Relaxed structures: Cd3SSeTe

In Cd3SSeTe, a fraction x of the Cd atoms was replaced by Hg. Every composition used one cell of 12 atoms with 6 of these sites, and the atoms and the lattice relaxed.

CdHg2SSeTe (Imm2), relaxed in r2SCAN (VASP):
{"group": "Imm2", "cell": {"a": 4.41, "b": 4.416, "c": 18.522}, "sites": [["Cd", "2b", 0, 0.5, 0.6721], ["Hg", "2b", 0, 0.5, 0.0081], ["Hg", "2b", 0, 0.5, 0.3201], ["S", "2a", 0, 0, 0.2442], ["Se", "2a", 0, 0, 0.5915], ["Te", "2a", 0, 0, 0.9141]]}
